Relaxed structures: LaScO3

A uniaxial stress strained LaScO3 along [0001]. Positive strain is tensile. Indices refer to the conventional cell of the ordered crystal (P63/mmc). The atoms and the rest of the lattice relaxed, so that the only stress is the imposed one.

LaScO3 (P63/mmc), +1% uniaxial strain along [0001], relaxed in PBEsol (VASP):
{"group": "P6_3/mmc", "cell": {"a": 3.725, "c": 12.346}, "sites": [["La", "2a", 0, 0, 0], ["O", "2b", 0, 0, 0.25], ["O", "4f", "1/3", "2/3", 0.0856], ["Sc", "2c", "1/3", "2/3", 0.25]]}

LaScO3 (P63/mmc), +2% uniaxial strain along [0001], relaxed in PBEsol (VASP):
{"group": "P6_3/mmc", "cell": {"a": 3.713, "c": 12.468}, "sites": [["La", "2a", 0, 0, 0], ["O", "2b", 0, 0, 0.25], ["O", "4f", "1/3", "2/3", 0.0863], ["Sc", "2c", "1/3", "2/3", 0.25]]}

LaScO3 (P63/mmc), +3% uniaxial strain along [0001], relaxed in PBEsol (VASP):
{"group": "P6_3/mmc", "cell": {"a": 3.702, "c": 12.59}, "sites": [["La", "2a", 0, 0, 0], ["O", "2b", 0, 0, 0.25], ["O", "4f", "1/3", "2/3", 0.0869], ["Sc", "2c", "1/3", "2/3", 0.25]]}

LaScO3 (P63/mmc), +3% uniaxial strain along [0001], other dimensions held, relaxed in PBEsol (VASP):
{"group": "P6_3/mmc", "cell": {"a": 3.736, "c": 12.59}, "sites": [["La", "2a", 0, 0, 0], ["O", "2b", 0, 0, 0.25], ["O", "4f", "1/3", "2/3", 0.0866], ["Sc", "2c", "1/3", "2/3", 0.25]]}
